Relaxed structures: GaAlN2

The crystal structure of GaAlN2 was changed from Pm to P-4m2 or P3m1. The composition was held, and the atoms and the lattice relaxed within each structure's symmetry.

GaAlN2 (Pm), relaxed in PBE (VASP):
{"group": "Pm", "cell": {"a": 5.142, "b": 3.172, "c": 10.98, "beta": 90.0}, "sites": [["Al", "1a", 0.0004, 0, 0.3324], ["Al", "1a", 0.4997, 0, 0.1655], ["Al", "1a", 0.5007, 0, 0.6683], ["Al", "1b", 0.4999, 0.5, 0.917], ["Ga", "1a", 0.0021, 0, 0.8337], ["Ga", "1b", 0.0009, 0.5, 0.0853], ["Ga", "1b", 0.0021, 0.5, 0.5823], ["Ga", "1b", 0.5012, 0.5, 0.4155], ["N", "1a", 0.3715, 0, 0.3285], ["N", "1a", 0.3877, 0, 0.8343], ["N", "1a", 0.871, 0, 0.6662], ["N", "1a", 0.8712, 0, 0.171], ["N", "1b", 0.3866, 0.5, 0.5876], ["N", "1b", 0.3875, 0.5, 0.0829], ["N", "1b", 0.8711, 0.5, 0.9177], ["N", "1b", 0.8864, 0.5, 0.4119]]}

GaAlN2 (Pm), relaxed in LDA (CP2K):
{"group": "Pm", "cell": {"a": 5.069, "b": 3.123, "c": 10.806, "beta": 90.0}, "sites": [["Al", "1a", 0.0004, 0, 0.3324], ["Al", "1a", 0.4996, 0, 0.1656], ["Al", "1a", 0.5011, 0, 0.6682], ["Al", "1b", 0.5001, 0.5, 0.917], ["Ga", "1a", 0.0025, 0, 0.8337], ["Ga", "1b", 0.0012, 0.5, 0.0855], ["Ga", "1b", 0.0027, 0.5, 0.5822], ["Ga", "1b", 0.5016, 0.5, 0.4154], ["N", "1a", 0.3712, 0, 0.3286], ["N", "1a", 0.3874, 0, 0.8343], ["N", "1a", 0.8708, 0, 0.1709], ["N", "1a", 0.8711, 0, 0.6662], ["N", "1b", 0.3864, 0.5, 0.5874], ["N", "1b", 0.3869, 0.5, 0.083], ["N", "1b", 0.8711, 0.5, 0.9178], ["N", "1b", 0.886, 0.5, 0.4119]]}

GaAlN2 (P-4m2), relaxed in PBE (VASP):
{"group": "P-4m2", "cell": {"a": 3.168, "c": 4.462}, "sites": [["Al", "1c", 0.5, 0.5, 0.5], ["Ga", "1a", 0, 0, 0], ["N", "2g", 0, 0.5, 0.2619]]}
